Relaxed structures: BSi14Sn15

A second B atom was put on Si sites at different distances from the first, in B-doped SiSn. All runs used one cell of 30 atoms, in which the atoms and the lattice relaxed.

BSi14Sn15 (Cm), relaxed in r2SCAN:
{"group": "Cm", "cell": {"a": 7.314, "b": 12.678, "c": 17.305, "beta": 98.11}, "sites": [["B", "2a", 0.1511, 0.5, 0.952], ["Si", "2a", 0.044, 0, 0.1482], ["Si", "2a", 0.3528, 0.5, 0.5546], ["Si", "2a", 0.3981, 0.5, 0.6916], ["Si", "2a", 0.4494, 0, 0.352], ["Si", "4b", 0.052, 0.3362, 0.1482], ["Si", "4b", 0.15, 0.1667, 0.9488], ["Si", "4b", 0.3515, 0.1672, 0.5552], ["Si", "4b", 0.3964, 0.1673, 0.692], ["Si", "4b", 0.4511, 0.3327, 0.3512], ["Sn", "2a", 0.0009, 0.5, 0.5039], ["Sn", "2a", 0.098, 0, 0.2999], ["Sn", "2a", 0.1957, 0.5, 0.0875], ["Sn", "2a", 0.2497, 0, 0.7441], ["Sn", "2a", 0.3351, 0, 0.9103], ["Sn", "4b", 0.0012, 0.1669, 0.5028], ["Sn", "4b", 0.1005, 0.3345, 0.2999], ["Sn", "4b", 0.1999, 0.1667, 0.1004], ["Sn", "4b", 0.2471, 0.3344, 0.7441], ["Sn", "4b", 0.2878, 0.3492, 0.9103]]}

BSi14Sn15 (Cm), relaxed in PBE:
{"group": "Cm", "cell": {"a": 7.375, "b": 12.786, "c": 17.447, "beta": 98.1}, "sites": [["B", "2a", 0.1512, 0.5, 0.9522], ["Si", "2a", 0.0439, 0, 0.1481], ["Si", "2a", 0.3529, 0.5, 0.5548], ["Si", "2a", 0.3978, 0.5, 0.6913], ["Si", "2a", 0.4494, 0, 0.3521], ["Si", "4b", 0.0521, 0.3362, 0.1481], ["Si", "4b", 0.1501, 0.1668, 0.9487], ["Si", "4b", 0.3515, 0.1672, 0.5553], ["Si", "4b", 0.3962, 0.1673, 0.6917], ["Si", "4b", 0.4512, 0.3326, 0.3512], ["Sn", "2a", 0.0009, 0.5, 0.5041], ["Sn", "2a", 0.098, 0, 0.2998], ["Sn", "2a", 0.1957, 0.5, 0.0872], ["Sn", "2a", 0.2495, 0, 0.744], ["Sn", "2a", 0.336, 0, 0.9107], ["Sn", "4b", 0.0013, 0.1669, 0.5029], ["Sn", "4b", 0.1005, 0.3345, 0.2998], ["Sn", "4b", 0.1999, 0.1667, 0.1004], ["Sn", "4b", 0.247, 0.3344, 0.744], ["Sn", "4b", 0.2876, 0.3495, 0.9106]]}

B2Si13Sn15 (Cm), close pair, relaxed in r2SCAN:
{"group": "Cm", "cell": {"a": 7.263, "b": 12.577, "c": 17.124, "beta": 98.3}, "sites": [["B", "2a", 0.3409, 0, 0.0434], ["B", "2a", 0.4572, 0.5, 0.8534], ["Si", "2a", 0.0606, 0.5, 0.653], ["Si", "2a", 0.1012, 0, 0.3073], ["Si", "2a", 0.1491, 0, 0.4458], ["Si", "4b", 0.0492, 0.1642, 0.6534], ["Si", "4b", 0.1029, 0.3326, 0.308], ["Si", "4b", 0.1486, 0.3324, 0.4461], ["Si", "4b", 0.3459, 0.3341, 0.047], ["Si", "4b", 0.4516, 0.1647, 0.8551], ["Sn", "2a", 0.0026, 0.5, 0.4996], ["Sn", "2a", 0.1577, 0.5, 0.0844], ["Sn", "2a", 0.2481, 0.5, 0.2536], ["Sn", "2a", 0.2728, 0, 0.905], ["Sn", "2a", 0.4101, 0.5, 0.7165], ["Sn", "4b", 0.2078, 0.1513, 0.0854], ["Sn", "4b", 0.2517, 0.1662, 0.2538], ["Sn", "4b", 0.3153, 0.3486, 0.8927], ["Sn", "4b", 0.4024, 0.1658, 0.7022], ["Sn", "4b", 0.4997, 0.3344, 0.5004]]}

B2Si13Sn15 (Cm), close pair, relaxed in PBE:
{"group": "Cm", "cell": {"a": 7.32, "b": 12.682, "c": 17.259, "beta": 98.28}, "sites": [["B", "2a", 0.0426, 0, 0.1467], ["B", "2a", 0.1596, 0.5, 0.9569], ["Si", "2a", 0.3508, 0.5, 0.5543], ["Si", "2a", 0.3985, 0.5, 0.6923], ["Si", "2a", 0.439, 0, 0.3468], ["Si", "4b", 0.0482, 0.3354, 0.1446], ["Si", "4b", 0.1547, 0.166, 0.9532], ["Si", "4b", 0.3513, 0.1676, 0.554], ["Si", "4b", 0.397, 0.1674, 0.6917], ["Si", "4b", 0.4508, 0.3358, 0.3465], ["Sn", "2a", 0.0896, 0, 0.2831], ["Sn", "2a", 0.228, 0.5, 0.0949], ["Sn", "2a", 0.2518, 0, 0.7463], ["Sn", "2a", 0.3436, 0, 0.9162], ["Sn", "2a", 0.4972, 0, 0.5003], ["Sn", "4b", 0.0002, 0.1656, 0.4996], ["Sn", "4b", 0.0975, 0.3342, 0.2976], ["Sn", "4b", 0.1842, 0.151, 0.1076], ["Sn", "4b", 0.2483, 0.3338, 0.7462], ["Sn", "4b", 0.2924, 0.349, 0.9151]]}

B2Si13Sn15 (P1), middle pair, relaxed in r2SCAN:
30
Lattice="0 -7.2606 0.0034 -6.2882 -3.6303 0.0054 2.1058 -1.202 -16.9495" pbc="T T T"
Sn 0.008 -7.265 -15.508
Sn -4.18 -7.255 -15.278
Sn -2.093 -3.623 -15.27
Si 0.011 -4.882 -14.452
Si -2.05 -8.441 -14.433
Si -4.224 -4.817 -14.435
Sn -2.08 -8.448 -11.834
Sn 0.009 -4.853 -11.849
Sn -4.204 -4.833 -11.834
Si -4.168 -9.676 -10.941
Si -2.095 -6.027 -10.933
Si -0.004 -2.433 -10.947
Sn -4.143 -9.697 -8.343
Sn -2.094 -5.993 -8.331
Sn -0.039 -2.442 -8.349
Si -4.19 -7.255 -7.492
Si 0.01 -7.258 -7.502
Si -2.092 -3.618 -7.246
Si -4.199 -7.255 -5.153
Si 0.01 -7.256 -5.16
B -2.094 -3.61 -5.22
Sn -2.093 -8.68 -4.453
Sn -3.98 -4.721 -4.46
Sn -0.205 -4.723 -4.461
Sn -2.095 -8.258 -1.598
Sn -3.982 -4.953 -1.594
Sn -0.208 -4.956 -1.598
Si -4.198 -9.683 -0.92
B -2.092 -6.066 -0.872
Si 0.01 -2.423 -0.933

B2Si13Sn15 (P1), middle pair, relaxed in PBE:
30
Lattice="-0.0013 -7.3199 0.0022 -6.3398 -3.6611 0.0025 2.1167 -1.2144 -17.0837" pbc="T T T"
Sn 0.003 -7.327 -15.638
Sn -4.219 -7.318 -15.405
Sn -2.114 -3.656 -15.396
Si -2.071 -8.513 -14.551
Si -4.264 -4.86 -14.553
Si 0.006 -4.927 -14.569
Sn -2.102 -8.519 -11.929
Sn -4.242 -4.875 -11.93
Sn 0.004 -4.895 -11.944
Si -4.208 -9.757 -11.029
Si -2.117 -6.079 -11.018
Si -0.008 -2.455 -11.033
Sn -4.182 -9.778 -8.408
Sn -2.116 -6.042 -8.394
Sn -0.044 -2.464 -8.412
Si 0.005 -7.319 -7.557
Si -4.229 -7.316 -7.548
Si -2.113 -3.649 -7.296
B -2.114 -3.637 -5.267
Si -4.236 -7.314 -5.197
Si 0.007 -7.313 -5.203
Sn -2.113 -8.755 -4.497
Sn -4.011 -4.756 -4.505
Sn -0.214 -4.757 -4.504
Sn -2.114 -8.322 -1.612
Sn -4.011 -5 -1.606
Sn -0.216 -5.002 -1.608
Si -4.233 -9.765 -0.936
B -2.111 -6.119 -0.88
Si 0.009 -2.445 -0.946

B2Si13Sn15 (P1), far pair, relaxed in r2SCAN:
30
Lattice="-0.001 -7.2439 -0.0186 -6.2834 -3.6228 -0.0045 2.1074 -1.2509 -17.0095" pbc="T T T"
Sn 0.011 -7.279 -15.55
Sn -4.183 -7.279 -15.299
Sn -2.085 -3.661 -15.309
Si -2.039 -8.469 -14.48
Si 0.004 -4.915 -14.465
Si -4.217 -4.839 -14.459
Sn -2.069 -8.483 -11.877
Sn -4.189 -4.853 -11.856
Sn 0 -4.885 -11.864
Si -4.168 -9.679 -10.974
Si -2.102 -6.08 -10.957
Si 0.021 -2.472 -10.962
Sn -4.181 -9.463 -8.366
Sn -2.284 -6.179 -8.345
Sn 0.199 -2.56 -8.35
B -4.182 -7.277 -7.581
Si 0.014 -7.277 -7.628
Si -2.088 -3.648 -7.609
Si -4.199 -7.252 -5.559
Si 0.005 -7.251 -5.291
Si -2.095 -3.614 -5.275
Sn -2.144 -8.41 -4.432
Sn -4.178 -4.899 -4.429
Sn 0.041 -4.809 -4.425
Sn -2.101 -8.212 -1.583
Sn -3.992 -4.951 -1.575
Sn -0.191 -4.932 -1.58
Si -4.187 -9.663 -0.917
B -2.084 -6.03 -0.853
Si -0.003 -2.408 -0.886

B2Si13Sn15 (P1), far pair, relaxed in PBE:
30
Lattice="-0.002 -7.3059 -0.0158 -6.3325 -3.6547 -0.0032 2.1229 -1.2543 -17.1437" pbc="T T T"
Sn 0.011 -7.335 -15.674
Sn -4.216 -7.335 -15.418
Sn -2.101 -3.686 -15.43
Si -2.055 -8.535 -14.591
Si 0.004 -4.953 -14.577
Si -4.251 -4.874 -14.572
Sn -2.089 -8.546 -11.967
Sn -0.002 -4.918 -11.953
Sn -4.224 -4.887 -11.946
Si -4.202 -9.755 -11.053
Si -2.12 -6.124 -11.037
Si 0.018 -2.484 -11.044
Sn -4.217 -9.533 -8.423
Sn -2.309 -6.226 -8.403
Sn 0.203 -2.577 -8.41
Si 0.012 -7.334 -7.686
Si -2.107 -3.675 -7.668
B -4.217 -7.335 -7.639
Si -4.233 -7.315 -5.612
Si 0.004 -7.313 -5.337
Si -2.113 -3.644 -5.321
Sn -2.163 -8.483 -4.469
Sn -4.211 -4.945 -4.467
Sn 0.042 -4.851 -4.463
Sn -2.116 -8.281 -1.586
Sn -4.017 -5 -1.581
Sn -0.196 -4.981 -1.585
Si -4.218 -9.751 -0.923
B -2.098 -6.086 -0.856
Si -0.001 -2.433 -0.895
